Crystal record: SnPbGe2 (Cc)

SnPbGe2 was derived from SnSiGe2 (Pmc21; itself made from SiGe by substitution) by replacing Si by Pb, then rearranging the Pb and Sn atoms into a pattern of space group Cc.

We optimised the atoms and lattice with plane-wave r2SCAN in VASP, keeping the symmetry. For comparison we relaxed it with PBEsol (GPAW) and the machine-learned potential SevenNet-0.

Computing times, on virtual CPUs of a shared Intel Xeon server
Method | k-points | One run
r2SCAN (VASP) | 5×5×5 | not given
r2SCAN (GPAW) | 5×5×5 | 25 min on 8 CPUs
PBEsol (GPAW) | 5×5×5 | 8.4 min on 8 CPUs
SevenNet-0 | n/a | under 1 s on 1 CPU
One run is the wall time to compute the 16-atom cell from scratch, at fixed geometry with those k-points, plus any analysis of its bands, orbitals and charges, which differs between methods.

The density of states is a broadened average over interpolated bands, and can be 20% or more from the value at the Fermi level itself.

Formation energy (eV/atom): r2SCAN gives 0.155, PBEsol gives 0.169, SevenNet-0 gives 0.147
Volume per atom (Å³): r2SCAN gives 30.20, PBEsol gives 29.80, SevenNet-0 gives 31.99
Bulk modulus (GPa): SevenNet-0 gives 42
Density of states within 0.4 eV of E_F (states/eV per atom): r2SCAN gives 0.10, PBEsol gives 0.15

It has no band gap in r2SCAN.

At 0 K, SevenNet-0 finds no imaginary vibration at the zone centre. In r2SCAN it is unstable against its elements.

The crystal is monoclinic (Cc). Its primitive cell in extended XYZ format, in Å:
16
Lattice="-4.3965 0 -7.2318 4.3903 0 -7.228 4.3934 -7.6052 0.0019" pbc="T T T"
Pb 2.185 -1.273 -6.297
Pb 2.19 -6.347 -2.726
Pb -0.008 -5.076 -6.342
Pb -0.011 -2.545 -2.683
Sn -2.192 -1.281 -6.346
Sn 2.199 -6.342 -9.914
Sn 4.398 -5.081 -6.298
Sn 0.003 -2.538 -9.96
Ge 2.222 -1.253 -3.561
Ge 2.165 -1.297 -10.893
Ge 6.545 -6.33 -7.224
Ge 2.237 -6.362 -7.228
Ge 4.347 -5.093 -10.84
Ge 4.435 -5.062 -3.612
Ge 4.417 -2.565 -7.175
Ge -0.03 -2.521 -7.279